Relaxed structures: Ba3PbO5

In Ba3PbO5, a fraction x of the Ba atoms was replaced by Sr. Every composition used one cell of 9 atoms with 3 of these sites, and the atoms and the lattice relaxed.

Ba3PbO5 (P-43m), relaxed in PBEsol (GPAW):
{"group": "P-43m", "cell": {"a": 5.74}, "sites": [["Ba", "3c", 0, 0.5, 0.5], ["O", "1b", 0.5, 0.5, 0.5], ["O", "4e", 0.2079, 0.2079, 0.2079], ["Pb", "1a", 0, 0, 0]]}

Ba3PbO5 (P-43m), relaxed in MS1 (VASP):
{"group": "P-43m", "cell": {"a": 5.786}, "sites": [["Ba", "3c", 0, 0.5, 0.5], ["O", "1b", 0.5, 0.5, 0.5], ["O", "4e", 0.2081, 0.2081, 0.2081], ["Pb", "1a", 0, 0, 0]]}

Ba2SrPbO5 (P-42m), relaxed in PBEsol (GPAW):
{"group": "P-42m", "cell": {"a": 5.86, "c": 5.223}, "sites": [["Ba", "2f", 0, 0.5, 0.5], ["O", "1b", 0.5, 0.5, 0.5], ["O", "4n", 0.2175, 0.2175, 0.8059], ["Pb", "1a", 0, 0, 0], ["Sr", "1d", 0.5, 0.5, 0]]}

Ba2SrPbO5 (P-42m), relaxed in r2SCAN (VASP):
{"group": "P-42m", "cell": {"a": 5.906, "c": 5.231}, "sites": [["Ba", "2f", 0, 0.5, 0.5], ["O", "1b", 0.5, 0.5, 0.5], ["O", "4n", 0.2164, 0.2164, 0.8069], ["Pb", "1a", 0, 0, 0], ["Sr", "1d", 0.5, 0.5, 0]]}

Ba2SrPbO5 (P-42m), relaxed in MS1 (VASP):
{"group": "P-42m", "cell": {"a": 5.897, "c": 5.311}, "sites": [["Ba", "2f", 0, 0.5, 0.5], ["O", "1b", 0.5, 0.5, 0.5], ["O", "4n", 0.2165, 0.2165, 0.8033], ["Pb", "1a", 0, 0, 0], ["Sr", "1d", 0.5, 0.5, 0]]}

BaSr2PbO5 (P-42m), unstable to distortion according to a learned potential, relaxed in PBEsol (GPAW):
{"group": "P-42m", "cell": {"a": 5.467, "c": 5.765}, "sites": [["Ba", "1d", 0.5, 0.5, 0], ["O", "1b", 0.5, 0.5, 0.5], ["O", "4n", 0.2073, 0.2073, 0.2261], ["Pb", "1a", 0, 0, 0], ["Sr", "2f", 0, 0.5, 0.5]]}

BaSr2PbO5 (P-42m), unstable to distortion according to a learned potential, relaxed in r2SCAN (VASP):
{"group": "P-42m", "cell": {"a": 5.501, "c": 5.802}, "sites": [["Ba", "1d", 0.5, 0.5, 0], ["O", "1b", 0.5, 0.5, 0.5], ["O", "4n", 0.2064, 0.2064, 0.2247], ["Pb", "1a", 0, 0, 0], ["Sr", "2f", 0, 0.5, 0.5]]}

BaSr2PbO5 (P-42m), unstable to distortion according to a learned potential, relaxed in MS1 (VASP):
{"group": "P-42m", "cell": {"a": 5.53, "c": 5.818}, "sites": [["Ba", "1d", 0.5, 0.5, 0], ["O", "1b", 0.5, 0.5, 0.5], ["O", "4n", 0.2078, 0.2078, 0.2243], ["Pb", "1a", 0, 0, 0], ["Sr", "2f", 0, 0.5, 0.5]]}

Sr3PbO5 (P-43m), relaxed in PBEsol (GPAW):
{"group": "P-43m", "cell": {"a": 5.486}, "sites": [["O", "1b", 0.5, 0.5, 0.5], ["O", "4e", 0.2171, 0.2171, 0.2171], ["Pb", "1a", 0, 0, 0], ["Sr", "3c", 0, 0.5, 0.5]]}

Sr3PbO5 (P-43m), relaxed in r2SCAN (VASP):
{"group": "P-43m", "cell": {"a": 5.525}, "sites": [["O", "1b", 0.5, 0.5, 0.5], ["O", "4e", 0.2158, 0.2158, 0.2158], ["Pb", "1a", 0, 0, 0], ["Sr", "3c", 0, 0.5, 0.5]]}

Sr3PbO5 (P-43m), relaxed in MS1 (VASP):
{"group": "P-43m", "cell": {"a": 5.553}, "sites": [["O", "1b", 0.5, 0.5, 0.5], ["O", "4e", 0.2163, 0.2163, 0.2163], ["Pb", "1a", 0, 0, 0], ["Sr", "3c", 0, 0.5, 0.5]]}
